Relaxed structures: ZrPtSi

One point defect at a time was put into ZrPtSi: Si vacancy; Pt vacancy. The perfect cell has 36 atoms. Its lattice was held, and the atoms relaxed.

A neutral Si vacancy in ZrPtSi (P63mc), 36-atom cell, relaxed in r2SCAN:
{"group": "P31m", "cell": {"a": 7.307, "c": 13.388}, "sites": [["Pt", "1a", 0, 0, 0.4014], ["Pt", "1a", 0, 0, 0.8993], ["Pt", "2b", "1/3", "2/3", 0.4072], ["Pt", "2b", "1/3", "2/3", 0.9104], ["Pt", "3c", 0, 0.653, 0.1606], ["Pt", "3c", 0, 0.6678, 0.6563], ["Si", "1a", 0, 0, 0.6116], ["Si", "2b", "1/3", "2/3", 0.1057], ["Si", "2b", "1/3", "2/3", 0.6105], ["Si", "3c", 0, 0.6613, 0.359], ["Si", "3c", 0, 0.6632, 0.8636], ["Zr", "3c", 0, 0.3134, 0.0028], ["Zr", "3c", 0, 0.3217, 0.2478], ["Zr", "3c", 0, 0.3303, 0.4982], ["Zr", "3c", 0, 0.3342, 0.7494]]}

A neutral Si vacancy in ZrPtSi (P63mc), 36-atom cell, relaxed in PBEsol:
{"group": "P31m", "cell": {"a": 7.287, "c": 13.15}, "sites": [["Pt", "1a", 0, 0, 0.4013], ["Pt", "1a", 0, 0, 0.8968], ["Pt", "2b", "1/3", "2/3", 0.4057], ["Pt", "2b", "1/3", "2/3", 0.9091], ["Pt", "3c", 0, 0.6551, 0.1591], ["Pt", "3c", 0, 0.6677, 0.6554], ["Si", "1a", 0, 0, 0.6126], ["Si", "2b", "1/3", "2/3", 0.1065], ["Si", "2b", "1/3", "2/3", 0.6119], ["Si", "3c", 0, 0.6623, 0.3602], ["Si", "3c", 0, 0.6626, 0.8648], ["Zr", "3c", 0, 0.3127, 0.0033], ["Zr", "3c", 0, 0.3231, 0.2478], ["Zr", "3c", 0, 0.3309, 0.4983], ["Zr", "3c", 0, 0.3347, 0.7497]]}

A neutral Pt vacancy in ZrPtSi (P63mc), 36-atom cell, relaxed in r2SCAN:
{"group": "P31m", "cell": {"a": 7.307, "c": 13.388}, "sites": [["Pt", "1a", 0, 0, 0.907], ["Pt", "2b", "1/3", "2/3", 0.4108], ["Pt", "2b", "1/3", "2/3", 0.9086], ["Pt", "3c", 0, 0.6661, 0.6555], ["Pt", "3c", 0, 0.6686, 0.1609], ["Si", "1a", 0, 0, 0.1138], ["Si", "1a", 0, 0, 0.6178], ["Si", "2b", "1/3", "2/3", 0.112], ["Si", "2b", "1/3", "2/3", 0.603], ["Si", "3c", 0, 0.6655, 0.3653], ["Si", "3c", 0, 0.6669, 0.8594], ["Zr", "3c", 0, 0.3004, 0.494], ["Zr", "3c", 0, 0.3323, 0.9985], ["Zr", "3c", 0, 0.3367, 0.7459], ["Zr", "3c", 0, 0.3369, 0.2509]]}

A neutral Pt vacancy in ZrPtSi (P63mc), 36-atom cell, relaxed in PBEsol:
{"group": "P31m", "cell": {"a": 7.287, "c": 13.15}, "sites": [["Pt", "1a", 0, 0, 0.9051], ["Pt", "2b", "1/3", "2/3", 0.4088], ["Pt", "2b", "1/3", "2/3", 0.9069], ["Pt", "3c", 0, 0.665, 0.6538], ["Pt", "3c", 0, 0.6686, 0.1593], ["Si", "1a", 0, 0, 0.1141], ["Si", "1a", 0, 0, 0.62], ["Si", "2b", "1/3", "2/3", 0.1134], ["Si", "2b", "1/3", "2/3", 0.6038], ["Si", "3c", 0, 0.6664, 0.3665], ["Si", "3c", 0, 0.6666, 0.8604], ["Zr", "3c", 0, 0.3002, 0.4945], ["Zr", "3c", 0, 0.3327, 0.999], ["Zr", "3c", 0, 0.3362, 0.7465], ["Zr", "3c", 0, 0.3364, 0.2512]]}
